Relaxed structures: Fe3CoSn8

In Fe3CoSn8, every Fe atom was replaced by Mn, Ru or Rh. Each began in the structure of Fe3CoSn8, and the atoms and the lattice relaxed within its symmetry.

Fe3CoSn8 (P422), spin-polarized, relaxed in r2SCAN (our DFT code):
{"group": "P422", "cell": {"a": 6.524, "c": 5.426}, "sites": [["Co", "1b", 0, 0, 0.5], ["Fe", "1a", 0, 0, 0], ["Fe", "1c", 0.5, 0.5, 0], ["Fe", "1d", 0.5, 0.5, 0.5], ["Sn", "8p", 0.1622, 0.3325, 0.7471]]}

Fe3CoSn8 (P422), spin-polarized, relaxed in PBEsol (our DFT code) (doubtful):
{"group": "P422", "cell": {"a": 6.398, "c": 5.295}, "sites": [["Co", "1b", 0, 0, 0.5], ["Fe", "1a", 0, 0, 0], ["Fe", "1c", 0.5, 0.5, 0], ["Fe", "1d", 0.5, 0.5, 0.5], ["Sn", "8p", 0.1621, 0.3355, 0.7498]]}

Fe3CoSn8 (P422), spin-polarized, relaxed in BEEF-vdW (VASP):
{"group": "P422", "cell": {"a": 6.537, "c": 5.469}, "sites": [["Co", "1b", 0, 0, 0.5], ["Fe", "1a", 0, 0, 0], ["Fe", "1c", 0.5, 0.5, 0], ["Fe", "1d", 0.5, 0.5, 0.5], ["Sn", "8p", 0.164, 0.3346, 0.7473]]}

Mn3CoSn8 (P422), spin-polarized, relaxed in PBEsol (our DFT code) (doubtful):
{"group": "P422", "cell": {"a": 6.474, "c": 5.308}, "sites": [["Co", "1b", 0, 0, 0.5], ["Mn", "1a", 0, 0, 0], ["Mn", "1c", 0.5, 0.5, 0], ["Mn", "1d", 0.5, 0.5, 0.5], ["Sn", "8p", 0.1649, 0.3383, 0.7458]]}

Mn3CoSn8 (P422), spin-polarized, relaxed in BEEF-vdW (VASP) (doubtful):
{"group": "P422", "cell": {"a": 6.698, "c": 5.525}, "sites": [["Co", "1b", 0, 0, 0.5], ["Mn", "1a", 0, 0, 0], ["Mn", "1c", 0.5, 0.5, 0], ["Mn", "1d", 0.5, 0.5, 0.5], ["Sn", "8p", 0.1595, 0.3298, 0.7448]]}

Mn3CoSn8 (P422), spin-polarized, relaxed in HSEsol (our DFT code):
{"group": "P422", "cell": {"a": 6.623, "c": 5.696}, "sites": [["Co", "1b", 0, 0, 0.5], ["Mn", "1a", 0, 0, 0], ["Mn", "1c", 0.5, 0.5, 0], ["Mn", "1d", 0.5, 0.5, 0.5], ["Sn", "8p", 0.1609, 0.3256, 0.7423]]}

Mn3CoSn8 (P422), spin-polarized, relaxed in HSE06 (our DFT code):
{"group": "P422", "cell": {"a": 6.73, "c": 5.783}, "sites": [["Co", "1b", 0, 0, 0.5], ["Mn", "1a", 0, 0, 0], ["Mn", "1c", 0.5, 0.5, 0], ["Mn", "1d", 0.5, 0.5, 0.5], ["Sn", "8p", 0.162, 0.3262, 0.7433]]}

CoRu3Sn8 (P422), relaxed in PBEsol (our DFT code):
{"group": "P422", "cell": {"a": 6.357, "c": 5.609}, "sites": [["Co", "1b", 0, 0, 0.5], ["Ru", "1a", 0, 0, 0], ["Ru", "1c", 0.5, 0.5, 0], ["Ru", "1d", 0.5, 0.5, 0.5], ["Sn", "8p", 0.162, 0.3351, 0.7474]]}

CoRu3Sn8 (P422), relaxed in BEEF-vdW (VASP):
{"group": "P422", "cell": {"a": 6.48, "c": 5.714}, "sites": [["Co", "1b", 0, 0, 0.5], ["Ru", "1a", 0, 0, 0], ["Ru", "1c", 0.5, 0.5, 0], ["Ru", "1d", 0.5, 0.5, 0.5], ["Sn", "8p", 0.1623, 0.3354, 0.7478]]}

CoRu3Sn8 (P422), relaxed in HSEsol (our DFT code):
{"group": "P422", "cell": {"a": 6.29, "c": 5.596}, "sites": [["Co", "1b", 0, 0, 0.5], ["Ru", "1a", 0, 0, 0], ["Ru", "1c", 0.5, 0.5, 0], ["Ru", "1d", 0.5, 0.5, 0.5], ["Sn", "8p", 0.1638, 0.3338, 0.7473]]}

CoRu3Sn8 (P422), relaxed in HSE06 (our DFT code):
{"group": "P422", "cell": {"a": 6.345, "c": 5.642}, "sites": [["Co", "1b", 0, 0, 0.5], ["Ru", "1a", 0, 0, 0], ["Ru", "1c", 0.5, 0.5, 0], ["Ru", "1d", 0.5, 0.5, 0.5], ["Sn", "8p", 0.1642, 0.334, 0.7477]]}

CoRh3Sn8 (P422), relaxed in PBEsol (our DFT code):
{"group": "P422", "cell": {"a": 6.375, "c": 5.606}, "sites": [["Co", "1b", 0, 0, 0.5], ["Rh", "1a", 0, 0, 0], ["Rh", "1c", 0.5, 0.5, 0], ["Rh", "1d", 0.5, 0.5, 0.5], ["Sn", "8p", 0.1606, 0.3344, 0.7458]]}

CoRh3Sn8 (P422), relaxed in BEEF-vdW (VASP):
{"group": "P422", "cell": {"a": 6.508, "c": 5.728}, "sites": [["Co", "1b", 0, 0, 0.5], ["Rh", "1a", 0, 0, 0], ["Rh", "1c", 0.5, 0.5, 0], ["Rh", "1d", 0.5, 0.5, 0.5], ["Sn", "8p", 0.1609, 0.334, 0.7457]]}

CoRh3Sn8 (P422), relaxed in HSEsol (our DFT code):
{"group": "P422", "cell": {"a": 6.341, "c": 5.526}, "sites": [["Co", "1b", 0, 0, 0.5], ["Rh", "1a", 0, 0, 0], ["Rh", "1c", 0.5, 0.5, 0], ["Rh", "1d", 0.5, 0.5, 0.5], ["Sn", "8p", 0.1609, 0.3339, 0.7459]]}

CoRh3Sn8 (P422), relaxed in HSE06 (our DFT code):
{"group": "P422", "cell": {"a": 6.399, "c": 5.573}, "sites": [["Co", "1b", 0, 0, 0.5], ["Rh", "1a", 0, 0, 0], ["Rh", "1c", 0.5, 0.5, 0], ["Rh", "1d", 0.5, 0.5, 0.5], ["Sn", "8p", 0.1611, 0.3341, 0.7461]]}
